Relaxed structures: Ge2PtSe2Te2

In Ge2PtSe2Te2, every Pt atom was replaced by Sn or Hf. Each began in the structure of Ge2PtSe2Te2, and the atoms and the lattice relaxed within its symmetry.

Ge2PtSe2Te2 (C2/m), relaxed in r2SCAN+rVV10 (VASP):
{"group": "C2/m", "cell": {"a": 11.458, "b": 3.826, "c": 9.056, "beta": 116.63}, "sites": [["Ge", "4i", 0.2392, 0, 0.1893], ["Pt", "2a", 0, 0, 0], ["Se", "4i", 0.1875, 0, 0.6201], ["Te", "4i", 0.027, 0.5, 0.8125]]}

Ge2PtSe2Te2 (C2/m), relaxed in vdW-DF-cx (SIESTA):
{"group": "C2/m", "cell": {"a": 11.597, "b": 3.884, "c": 8.849, "beta": 117.68}, "sites": [["Ge", "4i", 0.2437, 0, 0.1837], ["Pt", "2a", 0, 0, 0], ["Se", "4i", 0.1849, 0, 0.6112], ["Te", "4i", 0.014, 0.5, 0.798]]}

Ge2SnSe2Te2 (C2/m), relaxed in r2SCAN+rVV10 (VASP) (doubtful: it relaxed to a cell whose proportions differ from the given one's by over 8%):
{"group": "C2/m", "cell": {"a": 12.151, "b": 3.907, "c": 9.617, "beta": 120.54}, "sites": [["Ge", "4i", 0.2362, 0.5, 0.814], ["Se", "4i", 0.2087, 0, 0.6365], ["Sn", "2a", 0, 0, 0], ["Te", "4i", 0.0025, 0.5, 0.2368]]}

Ge2SnSe2Te2 (C2/m), relaxed in vdW-DF-cx (SIESTA):
{"group": "C2/m", "cell": {"a": 12.318, "b": 3.947, "c": 8.86, "beta": 116.23}, "sites": [["Ge", "4i", 0.24, 0.5, 0.8471], ["Se", "4i", 0.2249, 0, 0.651], ["Sn", "2a", 0, 0, 0], ["Te", "4i", 0.0113, 0.5, 0.2638]]}

Ge2HfSe2Te2 (C2/m), relaxed in r2SCAN+rVV10 (VASP):
{"group": "C2/m", "cell": {"a": 12.896, "b": 3.829, "c": 9.261, "beta": 119.81}, "sites": [["Ge", "4i", 0.196, 0, 0.3193], ["Hf", "2a", 0, 0, 0], ["Se", "4i", 0.157, 0, 0.5576], ["Te", "4i", 0.082, 0.5, 0.8593]]}

Ge2SnSe2Te2 (C2/m), held on the lattice of Ge2PtSe2Te2, relaxed in rev-vdW-DF2 (VASP):
{"group": "C2/m", "cell": {"a": 11.528, "b": 3.884, "c": 8.832, "beta": 117.06}, "sites": [["Ge", "4i", 0.2287, 0.5, 0.8515], ["Se", "4i", 0.1973, 0, 0.6492], ["Sn", "2a", 0, 0, 0], ["Te", "4i", 0.0337, 0.5, 0.2734]]}

Ge2SnSe2Te2 (C2/m), held on the lattice of Ge2PtSe2Te2, relaxed in r2SCAN+rVV10 (VASP):
{"group": "C2/m", "cell": {"a": 11.454, "b": 3.83, "c": 9.035, "beta": 116.57}, "sites": [["Ge", "4i", 0.2337, 0.5, 0.833], ["Se", "4i", 0.2047, 0, 0.642], ["Sn", "2a", 0, 0, 0], ["Te", "4i", 0.0185, 0.5, 0.2565]]}
